Crystal record: Ca4Ir2PdPtZn2 (Cm)

This crystal was modelled from Ca2IrPdZn (Imm2) by replacing 50% of the Pd by Pt in an ordered pattern.

Structure relaxed by r2SCAN in our DFT code. Relaxed separately: the hybrid HSE06 (our DFT code), PBEsol (our DFT code) and the machine-learned potential PET-OMAD-S.

Computing times, on virtual CPUs of a shared AMD EPYC server
Method | k-points | One run
r2SCAN (our DFT code) | 6×6×5 | 2.9 min on 1 CPU
PBEsol (our DFT code) | 6×6×5 | 88 s on 1 CPU
LAK (VASP) | 6×6×5 | not given
HSE06 (our DFT code) | 6×6×5 | 82 s on 8 CPUs
PET-OMAD-S | n/a | under 1 s on 1 CPU
One run is the wall time to compute the 10-atom cell from scratch, at fixed geometry with those k-points, plus any analysis of its bands, orbitals and charges, which differs between methods.

HSE06 tends to make a metal's bands too wide and its moments too large, so a GGA is often nearer to measurement. The density of states is a broadened average over interpolated bands, and can be 20% or more from the value at the Fermi level itself.

data_Ca4Ir2PdPtZn2
_symmetry_space_group_name_H-M 'Cm'
_symmetry_Int_Tables_number 8
_cell_length_a 7.041
_cell_length_b 8.693
_cell_length_c 7.046
_cell_angle_alpha 90
_cell_angle_beta 107.81
_cell_angle_gamma 90
loop_
_atom_site_label
_atom_site_fract_x
_atom_site_fract_y
_atom_site_fract_z
Ca1 0.4988 0.2026 0
Ca2 0.0014 0.2009 0.4999
Zn1 0.2568 0 0.2412
Zn2 0.759 0 0.743
Pt1 0.8643 0 0.135
Pd1 0.3696 0 0.6308
Ir1 0.6326 0 0.3674
Ir2 0.1332 0 0.8668

Property | r2SCAN | HSE06 | PBEsol | PET-OMAD-S
Formation energy (eV/atom) | −0.656 | −0.638 | −0.560 | −0.569
Volume per atom (Å³) | 20.53 | 20.82 | 20.09 | 20.06
Bulk modulus (GPa) | n/a | n/a | 89 | 88
Density of states within 0.4 eV of E_F (states/eV per atom) | 0.35 | 0.27 | 0.38 | n/a
Shear modulus (GPa) | n/a | n/a | 37 | 37
Debye temperature from elasticity (K) | n/a | n/a | 263 | 263

It has no band gap in r2SCAN. It has none in HSE06 either.

At 0 K, r2SCAN finds no imaginary vibration at the zone centre.